Crystal record: CoRh3Fe2Ga2 (Fmmm)

CoRh3Fe2Ga2 was modelled from Co2FeAl (P4/mmm) by replacing Al by Ga, then replacing 75% of the Co by Rh in an ordered pattern.

The geometry is from r2SCAN (500 eV cutoff) under symmetry constraints. Values from the hybrid HSE06 and PBEsol follow a separate relaxation.

Computing times, on virtual CPUs of a shared AMD EPYC server
Method | k-points | One run
r2SCAN | 9×9×9 | 1.7 min on 2 CPUs
PBEsol | 9×9×9 | 2.2 min on 1 CPU
r2SCAN+rVV10 | 9×9×9 | 60 s on 2 CPUs
HISS | 7×7×7 | 61 s on 12 CPUs
HSE06 | 7×7×7 | 62 s on 12 CPUs
PBEsol+DMFT (w2dynamics) | 8×8×8 | not given
One run is the wall time to compute the 8-atom cell from scratch, at fixed geometry with those k-points, plus any analysis of its bands, orbitals and charges, which differs between methods. DMFT's k-points and times are for primitive cells, which can have fewer atoms, and one run covers its bands and all the iterations of its loop.

r2SCAN tends to overstate a metal's moments. HSE06 tends to make a metal's bands too wide and its moments too large, so a GGA is often nearer to measurement. Bulk CoRh3Fe2Ga2 was computed with parallel spins. At its relaxed geometry under PBEsol, one antiparallel start ends within 15 meV per magnetic atom, so the true order is left open.

Property | r2SCAN | HSE06 | PBEsol
Formation energy (eV/atom) | −0.429 | −0.682 | −0.310
Spin moment per atom (μB) | 1.17 | 1.25 | 1.06
Volume per atom (Å³) | 13.08 | 13.26 | 12.76
Bulk modulus (GPa) | n/a | 194 | 214

It has no band gap in r2SCAN, and the states at the Fermi level are mainly Fe d and Rh d. It has none in HISS or HSE06 either. Dynamical mean-field theory (PBEsol+DMFT in w2dynamics; U = 7.3 eV and J = 0.88 eV on Co d; U = 6.6 eV and J = 0.82 eV on Fe d; U = 4.5 eV and J = 0.67 eV on Rh d) describes the paramagnet at 600 K. Such results depend on U and J. The paramagnet is a bad metal, in which d electrons of Fe scatter too strongly to form quasiparticles, so it has no mass enhancement. It has unscreened d moments of up to 2.8 μB.

At 0 K, r2SCAN finds no imaginary vibration at the zone centre. Its r2SCAN energy of mixing from Co2FeGa and Rh2FeGa in the P4/mmm structure is +14 meV/atom.

data_CoRh3Fe2Ga2
_symmetry_space_group_name_H-M 'Fmmm'
_symmetry_Int_Tables_number 69
_cell_length_a 5.994
_cell_length_b 8.309
_cell_length_c 8.405
_cell_angle_alpha 90
_cell_angle_beta 90
_cell_angle_gamma 90
loop_
_atom_site_label
_atom_site_fract_x
_atom_site_fract_y
_atom_site_fract_z
Ga1 0.25 0 0.25
Fe1 0.25 0.25 0
Rh1 0 0.25 0.25
Co1 0 0 0
Rh2 0 0 0.5